Relaxed structures: Cs2SnBr6

Films of Cs2SnBr6 with (111) faces were cut to different thicknesses. Each has the bulk's composition, and bare surfaces. The in-plane lattice was held at the bulk's, and all atoms relaxed.

The (111) surface of Cs2SnBr6 (Fm-3m), 6.2 Å film, relaxed in PBEsol (GPAW):
9
Lattice="7.6422 0 0 -3.8211 6.6184 0 0 0 16.1196" pbc="T T F"
Br -1.858 3.34 6.546
Br 1.858 3.34 6.546
Br 0 6.558 6.546
Cs 0 0 6.693
Sn 0 4.412 8.06
Cs 3.821 2.206 9.427
Br 0 2.267 9.574
Br -1.858 5.485 9.574
Br 1.858 5.485 9.574

The (111) surface of Cs2SnBr6 (Fm-3m), 12.5 Å film, relaxed in PBEsol (GPAW):
18
Lattice="7.6422 0 0 -3.8211 6.6184 0 0 0 22.3588" pbc="T T F"
Br -1.871 3.332 6.543
Br 1.871 3.332 6.543
Br 0 6.573 6.543
Cs 0 0 6.699
Sn 0 4.412 8.013
Cs 3.821 2.206 9.616
Br 0 2.285 9.57
Br -1.842 5.476 9.57
Br 1.842 5.476 9.57
Cs 0 4.412 12.743
Br 1.979 1.143 12.789
Br 5.663 1.143 12.789
Br 3.821 4.333 12.789
Sn 3.821 2.206 14.346
Cs 0 0 15.659
Br 3.821 0.045 15.816
Br 1.95 3.287 15.816
Br 5.692 3.287 15.816

The (111) surface of Cs2SnBr6 (Fm-3m), 18.7 Å film, relaxed in PBEsol (GPAW):
27
Lattice="7.6422 0 0 -3.8211 6.6184 0 0 0 28.598" pbc="T T F"
Br -1.872 3.332 6.539
Br 1.872 3.332 6.539
Br 0 6.573 6.539
Cs 0 0 6.696
Sn 0 4.412 8.009
Cs 3.821 2.206 9.614
Br 0 2.286 9.566
Br -1.842 5.476 9.566
Br 1.842 5.476 9.566
Cs 0 4.412 12.738
Br 1.966 1.135 12.785
Br 5.676 1.135 12.785
Br 3.821 4.348 12.785
Sn 3.821 2.206 14.299
Br 3.821 0.065 15.813
Br 1.966 3.277 15.813
Br 5.676 3.277 15.813
Cs 0 0 15.86
Br 0 2.127 19.032
Cs 3.821 2.206 18.984
Br -1.979 5.555 19.032
Br 1.979 5.555 19.032
Sn 0 0 20.589
Cs 0 4.412 21.902
Br 1.872 1.081 22.059
Br 5.771 1.081 22.059
Br 3.821 4.457 22.059
